Relaxed structures: TiNbCSi

In TiNbCSi, every Ti atom was replaced by V or Hf. Each began in the structure of TiNbCSi, and the atoms and the lattice relaxed within its symmetry.

VNbCSi (R3m), unstable to distortion according to a learned potential, relaxed in PBE (GPAW):
{"group": "R3m", "cell": {"a": 3.043, "c": 19.46}, "sites": [["C", "3a", 0, 0, 0.244], ["Nb", "3a", 0, 0, 0.9764], ["Si", "3a", 0, 0, 0.7548], ["V", "3a", 0, 0, 0.5248]]}

VNbCSi (R3m), held on the lattice of TiNbCSi, relaxed in PBE (GPAW):
{"group": "R3m", "cell": {"a": 3.081, "c": 19.946}, "sites": [["C", "3a", 0, 0, 0.7557], ["Nb", "3a", 0, 0, 0.0248], ["Si", "3a", 0, 0, 0.2458], ["V", "3a", 0, 0, 0.4737]]}
